Relaxed structures: TaMnGe4

Films of TaMnGe4 with (100) faces were cut to different thicknesses. Each has the bulk's composition, and bare surfaces. Indices refer to the conventional cell of the ordered crystal (C2/m). On the tetragonal axes of the simpler crystal in which Mn and Ta aren't told apart, (100) is of the type {001}. The in-plane lattice was held at the bulk's, and all atoms relaxed.

The (100) surface of TaMnGe4 (C2/m), 4.1 Å film, spin-polarized, relaxed in PBEsol (GPAW):
6
Lattice="3.3173 0 0 0 6.4824 0 0 0 15.7084" pbc="T T F"
Ge 0 0.154 6.543
Ge 0 3.114 6.543
Mn 1.659 1.634 7.854
Ta 1.659 4.875 7.854
Ge 0 0.154 9.166
Ge 0 3.114 9.166

The (100) surface of TaMnGe4 (C2/m), 8.2 Å film, spin-polarized, relaxed in PBEsol (GPAW):
12
Lattice="3.3173 0 0 0 6.4824 0 0 0 19.8308" pbc="T T F"
Ge 0 0.339 6.544
Ge 0 2.948 6.559
Ta 1.659 4.864 7.731
Mn 1.659 1.66 8.107
Ge 0 0.059 9.157
Ge 0 3.223 9.212
Ge 1.659 4.919 10.619
Ge 1.659 1.6 10.674
Mn 0 0 11.724
Ta 0 3.278 12.099
Ge 1.659 1.321 13.287
Ge 1.659 5.194 13.272

The (100) surface of TaMnGe4 (C2/m), 12.4 Å film, spin-polarized, relaxed in PBEsol (GPAW):
18
Lattice="3.3173 0 0 0 6.4824 0 0 0 23.9532" pbc="T T F"
Ge 0 0.341 6.488
Ge 0 2.951 6.573
Ta 1.659 4.885 7.746
Mn 1.659 1.638 8.107
Ge 0 0.069 9.126
Ge 0 3.22 9.199
Ge 1.659 4.966 10.608
Ge 1.659 1.539 10.678
Mn 0 0.026 11.977
Ta 0 3.267 11.977
Ge 1.659 1.568 13.345
Ge 1.659 4.995 13.275
Ge 0 3.315 14.754
Ge 0 6.466 14.827
Mn 1.659 4.896 15.846
Ta 1.659 1.649 16.207
Ge 0 3.584 17.38
Ge 0 6.193 17.466

The (100) surface of TaMnGe4 (C2/m), 16.5 Å film, spin-polarized, relaxed in PBEsol (GPAW):
24
Lattice="3.3173 0 0 0 6.4824 0 0 0 28.0756" pbc="T T F"
Ge 0 0.332 6.477
Ge 0 2.958 6.579
Ta 1.659 4.886 7.753
Mn 1.659 1.638 8.099
Ge 0 0.069 9.114
Ge 0 3.222 9.199
Ge 1.659 4.97 10.603
Ge 1.659 1.534 10.682
Mn 0 0.013 12.009
Ta 0 3.277 11.978
Ge 1.659 1.569 13.323
Ge 1.659 4.981 13.275
Ge 0 3.358 14.752
Ge 0 6.429 14.8
Ta 1.659 1.65 16.098
Mn 1.659 4.914 16.066
Ge 0 3.393 17.393
Ge 0 6.44 17.473
Ge 1.659 1.705 18.876
Ge 1.659 4.857 18.962
Mn 0 3.288 19.976
Ta 0 0.041 20.323
Ge 1.659 1.969 21.497
Ge 1.659 4.594 21.598
